Relaxed structures: MnFe3

One point defect at a time was put into strained MnFe3: Fe-on-Mn antisite; Fe vacancy (site 2 of 2); H interstitial. The perfect cell has 32 atoms. Its lattice was held, and the atoms relaxed.

MnFe3 (P4/mmm), under +1% of biaxial strain in the (001) plane, relaxed in PBEsol (VASP) (doubtful):
{"group": "P4/mmm", "cell": {"a": 3.45, "c": 3.377}, "sites": [["Fe", "1c", 0.5, 0.5, 0], ["Fe", "2e", 0, 0.5, 0.5], ["Mn", "1a", 0, 0, 0]]}

A neutral H interstitial in MnFe3 (P4/mmm), under +1% of biaxial strain in the (001) plane, 32-atom cell, relaxed in PBEsol (VASP) (doubtful):
{"group": "I4/mmm", "cell": {"a": 6.9, "c": 13.506}, "sites": [["Fe", "4e", 0, 0, 0.1245], ["Fe", "4e", 0, 0, 0.3709], ["Fe", "8g", 0, 0.5, 0.1251], ["Fe", "8i", 0, 0.2497, 0], ["Fe", "8j", 0, 0.2561, 0.5], ["Fe", "16n", 0, 0.2507, 0.2495], ["H", "2b", 0, 0, 0.5], ["Mn", "16m", 0.2491, 0.2491, 0.1255]]}
